ZnCd5S4Te2 (P1)

ZnCd5S4Te2 was built from Zn3S2Te (Imm2; itself made from ZnS by substitution) by replacing 83.3% of the Zn by Cd in an ordered pattern.

Method
Our DFT code relaxed the cell in HSE06, with our DFT code's soft PAW datasets, plane waves to 420 eV, Gaussian smearing of 0.02 eV. A copy was also relaxed with r2SCAN (our DFT code).

Computing times, on virtual CPUs of a shared AMD EPYC server
Method | k-points | One run
HSE06 (our DFT code) | 4×5×5 | 1.9 min on 8 CPUs
r2SCAN (our DFT code) | 4×5×5 | 2.8 min on 2 CPUs
DD-r2SCANH (our DFT code) | 3×3×3 | 1.9 min on 2 CPUs
One run is the wall time to compute the 12-atom cell from scratch, at fixed geometry with those k-points, plus any analysis of its bands, orbitals and charges, which differs between methods. One run of DD-r2SCANH (our DFT code) leaves out the run for its permittivity.

Spin-orbit coupling is left out of the properties listed below, though the crystal holds Te. The formation energy's elemental references include the S8 molecule.

Properties
Method | Band gap (eV) | Formation energy (eV/atom) | Volume per atom (Å³)
HSE06 | 1.40 | −0.711 | 27.36
r2SCAN | 0.99 | −0.724 | 27.19

In HSE06 the gap is nearly direct in this ordered cell. PBEsol+D3(BJ) in the program VASP disagrees on the band gap, giving 0.42 eV. AK13 in the program VASP disagrees on the band gap, giving 1.96 eV.

Stability
At 0 K, PBEsol in our DFT code finds no imaginary vibration at the zone centre. Its HSE06 energy of mixing from Zn3S2Te and Cd3S2Te in the Imm2 structure is +7 meV/atom.

Structure
data_ZnCd5S4Te2
_symmetry_space_group_name_H-M 'P1'
_symmetry_Int_Tables_number 1
_cell_length_a 7.354
_cell_length_b 7.355
_cell_length_c 7.389
_cell_angle_alpha 80.84
_cell_angle_beta 60.46
_cell_angle_gamma 70.77
loop_
_atom_site_label
_atom_site_fract_x
_atom_site_fract_y
_atom_site_fract_z
S1 0.7076 0.8753 0.3371
S2 0.202 0.3812 0.3566
S3 0.0516 0.8534 0.658
S4 0.5256 0.3819 0.6592
Cd1 0.9832 0.9799 0.9942
Cd2 0.4785 0.4807 0.0026
Cd3 0.3262 0.0109 0.3682
Cd4 0.8282 0.5067 0.3575
Zn1 0.19 0.5084 0.6386
Cd5 0.6882 0.0099 0.6428
Te1 0.3774 0.8807 0.0038
Te2 0.8913 0.3811 0.9815